Relaxed structures: Ba3TiSn2O9

In Ba3TiSn2O9, one Sn atom in 4 was replaced by Ga or Pb. All runs used one cell of 30 atoms, in which the atoms and the lattice relaxed.

Ga substituting for Sn in Ba3TiSn2O9 (P-3m1), 1 in 4, relaxed in r2SCAN (VASP):
30
Lattice="5.7559 0 0 -2.878 4.9848 0 0 0 14.112" pbc="T T T"
Ba 0 0 0.032
Sn 2.878 1.662 1.225
O 1.404 0.811 2.401
O 4.352 0.811 2.401
Ba 0 3.323 2.427
O 2.878 3.364 2.401
Ti 0 0 3.615
O 0 1.636 4.69
Ba 2.878 1.662 4.735
O -1.461 4.167 4.69
O 1.461 4.167 4.69
Ga 0 3.323 5.86
Ba 0 0 7.02
O -1.414 2.507 7.024
O 1.414 2.507 7.024
O 0 4.955 7.024
Sn 2.878 1.662 8.211
O 1.407 0.812 9.43
O 4.349 0.812 9.43
Ba 0 3.323 9.355
O 2.878 3.36 9.43
Ti 0 0 10.571
O 0 1.621 11.712
Ba 2.878 1.662 11.738
O -1.474 4.174 11.712
O 1.474 4.174 11.712
Sn 0 3.323 12.903
O 2.878 0.003 14.11
O 1.441 2.491 14.11
O 4.315 2.491 14.11

Ga substituting for Sn in Ba3TiSn2O9 (P-3m1), 1 in 4, relaxed in PBEsol (Quantum ESPRESSO):
30
Lattice="5.7381 0 0 -2.8691 4.9694 0 0 0 14.0724" pbc="T T T"
Ba 0 0 0.034
Sn 2.869 1.656 1.23
O 1.395 0.805 2.4
O 4.343 0.805 2.4
Ba 0 3.313 2.418
O 2.869 3.359 2.4
Ti 0 0 3.612
O 0 1.628 4.674
Ba 2.869 1.656 4.723
O -1.459 4.155 4.674
O 1.459 4.155 4.674
Ga 0 3.313 5.833
Ba 0 0 7.003
O -1.407 2.5 7.002
O 1.407 2.5 7.002
O 0 4.938 7.002
Sn 2.869 1.656 8.191
Ba 0 3.313 9.326
O 1.399 0.808 9.406
O 4.339 0.808 9.406
O 2.869 3.354 9.406
Ti 0 0 10.54
O 0 1.611 11.674
Ba 2.869 1.656 11.707
O -1.474 4.164 11.674
O 1.474 4.164 11.674
Sn 0 3.313 12.861
O 2.869 0.003 14.071
O 1.437 2.483 14.071
O 4.301 2.483 14.071

Pb substituting for Sn in Ba3TiSn2O9 (P-3m1), 1 in 4, relaxed in r2SCAN (VASP):
30
Lattice="5.8156 0 0 -2.9078 5.0365 0 0 0 14.2643" pbc="T T T"
Sn 2.908 1.679 1.199
O 1.423 0.821 2.379
O 4.393 0.821 2.379
Ba 0 3.358 2.358
O 2.908 3.394 2.379
Ti 0 0 3.51
O 0 1.597 4.657
Ba 2.908 1.679 4.728
O -1.525 4.238 4.657
O 1.525 4.238 4.657
Pb 0 3.358 5.908
Ba 0 0 7.152
O 2.908 0.037 7.189
O 1.486 2.5 7.189
O 4.33 2.5 7.189
Sn 2.908 1.679 8.418
Ba 0 3.358 9.542
O 1.414 0.817 9.582
O 4.401 0.817 9.582
O 2.908 3.403 9.582
Ti 0 0 10.724
O 0 1.638 11.86
Ba 2.908 1.679 11.898
O -1.489 4.217 11.86
O 1.489 4.217 11.86
Sn 0 3.358 13.045
Ba 0 0 14.253
O 2.908 0 14.252
O -1.454 2.518 14.252
O 1.454 2.518 14.252

Pb substituting for Sn in Ba3TiSn2O9 (P-3m1), 1 in 4, relaxed in PBEsol (Quantum ESPRESSO):
30
Lattice="5.7968 0 0 -2.8984 5.0202 0 0 0 14.2191" pbc="T T T"
Sn 2.898 1.673 1.202
Ba 0 3.347 2.349
O 1.414 0.816 2.377
O 4.383 0.816 2.377
O 2.898 3.388 2.377
Ti 0 0 3.502
O 0 1.589 4.641
O -1.522 4.226 4.641
O 1.522 4.226 4.641
Ba 2.898 1.673 4.717
Pb 0 3.347 5.883
Ba 0 0 7.129
O 2.898 0.034 7.163
O 1.479 2.493 7.163
O 4.318 2.493 7.163
Sn 2.898 1.673 8.394
Ba 0 3.347 9.508
O 1.405 0.811 9.555
O 4.391 0.811 9.555
O 2.898 3.397 9.555
Ti 0 0 10.689
O 0 1.628 11.818
O -1.489 4.206 11.818
O 1.489 4.206 11.818
Ba 2.898 1.673 11.863
Sn 0 3.347 12.997
Ba 0 0 14.209
O 2.898 0 14.207
O -1.449 2.51 14.207
O 1.449 2.51 14.207
